Relaxed structures: Cu2CdSiTe3S

In Cu2CdSiTe3S, every Cd atom was replaced by Zn or Hg. Each began in the structure of Cu2CdSiTe3S, and the atoms and the lattice relaxed within its symmetry.

Cu2CdSiTe3S (Pc), relaxed in PBEsol (VASP):
{"group": "Pc", "cell": {"a": 6.811, "b": 7.073, "c": 10.659, "beta": 128.94}, "sites": [["Cd", "2a", 0.4773, 0.3385, 0.4923], ["Cu", "2a", 0.2269, 0.1291, 0.743], ["Cu", "2a", 0.7821, 0.1814, 0.2453], ["S", "2a", 0.0964, 0.1692, 0.2303], ["Si", "2a", 0.0005, 0.3169, 0.0193], ["Te", "2a", 0.3502, 0.2889, 0.9966], ["Te", "2a", 0.6313, 0.138, 0.7728], ["Te", "2a", 0.8966, 0.3345, 0.5004]]}

Cu2HgSiTe3S (Pc), relaxed in PBEsol (VASP):
{"group": "Pc", "cell": {"a": 6.819, "b": 7.061, "c": 10.701, "beta": 128.93}, "sites": [["Cu", "2a", 0.2168, 0.1245, 0.7367], ["Cu", "2a", 0.7752, 0.1797, 0.2385], ["Hg", "2a", 0.5055, 0.3526, 0.5109], ["S", "2a", 0.0983, 0.1749, 0.2327], ["Si", "2a", 0.9991, 0.3154, 0.0209], ["Te", "2a", 0.3407, 0.2815, 0.9909], ["Te", "2a", 0.6282, 0.137, 0.774], ["Te", "2a", 0.8975, 0.3327, 0.4954]]}

Cu2HgSiTe3S (Pc), relaxed in r2SCAN (VASP):
{"group": "Pc", "cell": {"a": 6.875, "b": 7.111, "c": 10.823, "beta": 128.73}, "sites": [["Cu", "2a", 0.2126, 0.1266, 0.734], ["Cu", "2a", 0.7719, 0.1799, 0.2366], ["Hg", "2a", 0.524, 0.3601, 0.5244], ["S", "2a", 0.0936, 0.1762, 0.2273], ["Si", "2a", 0.9974, 0.3121, 0.0197], ["Te", "2a", 0.3356, 0.2802, 0.989], ["Te", "2a", 0.6289, 0.1376, 0.7754], ["Te", "2a", 0.8973, 0.3377, 0.4934]]}

Cu2ZnSiTe3S (Pc), held on the lattice of Cu2CdSiTe3S, relaxed in HSE06 (VASP):
{"group": "Pc", "cell": {"a": 6.898, "b": 7.165, "c": 10.758, "beta": 129.01}, "sites": [["Cu", "2a", 0.2321, 0.1325, 0.747], ["Cu", "2a", 0.7838, 0.1828, 0.2484], ["S", "2a", 0.1102, 0.1815, 0.2338], ["Si", "2a", 0.0002, 0.3229, 0.0179], ["Te", "2a", 0.3511, 0.3106, 0.9988], ["Te", "2a", 0.6339, 0.1507, 0.7658], ["Te", "2a", 0.8776, 0.3388, 0.5016], ["Zn", "2a", 0.4723, 0.3421, 0.4867]]}

Cu2ZnSiTe3S (Pc), held on the lattice of Cu2CdSiTe3S, relaxed in PBEsol (VASP):
{"group": "Pc", "cell": {"a": 6.811, "b": 7.073, "c": 10.659, "beta": 128.94}, "sites": [["Cu", "2a", 0.2306, 0.1299, 0.7467], ["Cu", "2a", 0.784, 0.1812, 0.2475], ["S", "2a", 0.1106, 0.176, 0.2389], ["Si", "2a", 0.0015, 0.3228, 0.0198], ["Te", "2a", 0.3577, 0.309, 0.998], ["Te", "2a", 0.6272, 0.1472, 0.7624], ["Te", "2a", 0.8787, 0.3301, 0.5012], ["Zn", "2a", 0.4709, 0.3376, 0.4856]]}

Cu2ZnSiTe3S (Pc), held on the lattice of Cu2CdSiTe3S, relaxed in r2SCAN (VASP):
{"group": "Pc", "cell": {"a": 6.867, "b": 7.137, "c": 10.737, "beta": 128.9}, "sites": [["Cu", "2a", 0.2329, 0.1298, 0.7473], ["Cu", "2a", 0.7829, 0.1816, 0.2479], ["S", "2a", 0.1093, 0.1787, 0.2361], ["Si", "2a", 0.0011, 0.3227, 0.0192], ["Te", "2a", 0.3551, 0.3096, 0.9983], ["Te", "2a", 0.6299, 0.1491, 0.7634], ["Te", "2a", 0.8788, 0.3339, 0.5018], ["Zn", "2a", 0.4713, 0.3402, 0.486]]}
